Relaxed structures: Mg2Zn5Te7

In Mg2Zn5Te7, one Zn atom in 10 (site 2 of 3) was replaced by Al or Cu. All runs used one cell of 28 atoms, in which the atoms and the lattice relaxed.

Mg2Zn5Te7 (started in Imm2), relaxed in LDA (CP2K):
{"group": "Cm", "cell": {"a": 7.515, "b": 30.415, "c": 4.323, "beta": 125.1}, "sites": [["Mg", "4b", 0.0025, 0.3568, 0.5016], ["Te", "2a", 0.2567, 0, 0.7572], ["Te", "4b", 0.2258, 0.1416, 0.7252], ["Te", "4b", 0.2577, 0.4319, 0.7582], ["Te", "4b", 0.2612, 0.2823, 0.7612], ["Zn", "2a", 0.4991, 0, 0.4996], ["Zn", "4b", 0.0008, 0.2144, 0.5008], ["Zn", "4b", 0.4991, 0.4315, 0.4996]]}

Al substituting for Zn (site 2 of 3) in Mg2Zn5Te7 (Imm2), 1 in 10, relaxed in r2SCAN (our DFT code):
28
Lattice="-4.4883 0 -6.1646 -4.4883 0 6.1646 -2.2441 15.3615 3.0823" pbc="T T T"
Al -4.488 0 -3.183
Mg -4.487 4.395 -3.122
Te -4.475 10.996 -1.655
Te -4.488 2.087 -1.49
Te -4.486 6.65 -1.476
Zn -6.753 2.132 -0.012
Zn -2.224 2.13 -0.012
Zn -6.73 6.609 -0.015
Zn -2.247 6.601 -0.01
Mg -6.731 10.966 -0.039
Te -6.719 4.365 1.427
Te -2.258 4.359 1.431
Te -6.665 0 1.612
Te -2.311 0 1.612
Te -6.73 8.711 1.606
Te -2.246 8.694 1.619
Te -6.733 13.274 1.592
Zn -4.487 0 3.116
Mg -4.489 4.397 3.085
Zn -8.974 8.752 3.067
Zn -4.491 8.761 3.072
Zn -8.998 13.229 3.071
Zn -4.468 13.232 3.07
Te -4.502 11.003 4.513
Te -4.489 2.114 4.702
Te -4.491 6.668 4.701
Mg -6.734 10.965 6.168
Te -6.733 13.247 7.785

Al substituting for Zn (site 2 of 3) in Mg2Zn5Te7 (Imm2), 1 in 10, relaxed in PBEsol (our DFT code):
28
Lattice="-4.4504 0 -6.1394 -4.4519 0 6.1405 -2.2259 15.253 3.0703" pbc="T T T"
Al -4.449 0 -3.175
Mg -4.448 4.371 -3.109
Te -4.436 10.921 -1.664
Te -4.45 2.075 -1.477
Te -4.448 6.616 -1.462
Zn -6.691 2.114 -0.013
Zn -2.211 2.111 -0.011
Zn -6.673 6.563 -0.016
Zn -2.229 6.554 -0.01
Mg -6.674 10.882 -0.039
Te -6.662 4.332 1.407
Te -2.241 4.326 1.412
Te -6.593 0 1.596
Te -2.309 0 1.599
Te -6.674 8.637 1.608
Te -2.229 8.619 1.622
Te -6.676 13.178 1.593
Zn -4.453 0 3.128
Mg -4.454 4.374 3.077
Zn -8.899 8.69 3.054
Zn -4.455 8.699 3.06
Zn -8.917 13.139 3.057
Zn -4.437 13.142 3.059
Te -4.467 10.927 4.482
Te -4.453 2.097 4.692
Te -4.455 6.634 4.692
Mg -6.679 10.879 6.147
Te -6.679 13.156 7.762

Cu substituting for Zn (site 2 of 3) in Mg2Zn5Te7 (Imm2), 1 in 10, relaxed in r2SCAN (our DFT code):
28
Lattice="-4.3679 0 -6.1755 -4.3772 0 6.182 -2.1886 15.4033 3.091" pbc="T T T"
Cu -4.37 0 -3.09
Mg -4.367 4.376 -3.064
Te -4.373 11.049 -1.678
Te -4.373 2.051 -1.538
Te -4.373 6.681 -1.486
Zn -6.538 2.091 0.003
Zn -2.204 2.091 -0.001
Zn -6.558 6.604 0.019
Zn -2.186 6.603 0.015
Mg -6.556 11.027 0.027
Te -6.562 4.354 1.413
Te -2.186 4.353 1.41
Te -6.604 0 1.622
Te -2.147 0 1.62
Te -6.561 8.722 1.605
Te -2.189 8.719 1.602
Te -6.562 13.353 1.553
Zn -4.376 0 3.071
Mg -4.373 4.393 3.098
Zn -8.747 8.799 3.11
Zn -4.374 8.801 3.106
Zn -8.726 13.312 3.094
Zn -4.393 13.312 3.09
Te -4.375 11.051 4.501
Te -4.377 2.101 4.683
Te -4.377 6.684 4.693
Mg -6.562 11.01 6.189
Te -6.566 13.302 7.774

Cu substituting for Zn (site 2 of 3) in Mg2Zn5Te7 (Imm2), 1 in 10, relaxed in PBEsol (our DFT code):
28
Lattice="-4.3307 0 -6.1356 -4.3441 0 6.1451 -2.1721 15.2908 3.0725" pbc="T T T"
Cu -4.333 0 -3.078
Mg -4.33 4.34 -3.036
Te -4.338 10.976 -1.679
Te -4.339 2.015 -1.527
Te -4.338 6.643 -1.468
Zn -6.482 2.066 0.002
Zn -2.19 2.065 -0.003
Zn -2.168 6.55 0.019
Zn -6.505 6.553 0.023
Mg -6.502 10.95 0.037
Te -6.511 4.314 1.393
Te -2.168 4.312 1.389
Te -6.511 13.276 1.546
Te -6.562 0 1.621
Te -2.122 0 1.617
Te -6.51 8.648 1.605
Te -2.172 8.644 1.601
Zn -4.342 0 3.041
Mg -4.338 4.362 3.085
Zn -8.677 8.738 3.096
Zn -4.34 8.741 3.091
Zn -8.654 13.225 3.074
Zn -4.362 13.225 3.07
Te -4.34 10.979 4.461
Te -4.345 2.074 4.659
Te -4.345 6.647 4.674
Mg -6.51 10.929 6.158
Te -6.517 13.217 7.732

Cu substituting for Zn (site 2 of 3) in Mg2Zn5Te7 (Imm2), 1 in 10, relaxed in LDA (CP2K):
28
Lattice="-4.3137 0 -6.0999 -4.3159 0 6.1014 -2.1579 15.2165 3.0507" pbc="T T T"
Cu -4.31 0 -3.072
Mg -4.305 4.325 -3.012
Te -4.318 10.924 -1.685
Te -4.311 2.005 -1.521
Te -4.312 6.621 -1.459
Zn -6.447 2.054 -0.01
Zn -2.181 2.058 0.001
Zn -6.472 6.522 0.01
Zn -2.157 6.52 0.02
Mg -6.463 10.892 0.039
Te -6.476 4.292 1.366
Te -2.156 4.293 1.381
Te -6.469 13.211 1.53
Te -6.516 0 1.595
Te -2.113 0 1.602
Te -6.47 8.595 1.592
Te -2.161 8.601 1.592
Zn -4.317 0 3.013
Zn -8.605 13.162 3.041
Mg -4.326 4.33 3.067
Zn -8.63 8.695 3.06
Zn -4.315 8.696 3.071
Zn -4.339 13.158 3.052
Te -4.314 10.923 4.431
Te -4.319 2.053 4.632
Te -4.319 6.615 4.643
Mg -6.484 10.886 6.118
Te -6.477 13.164 7.682
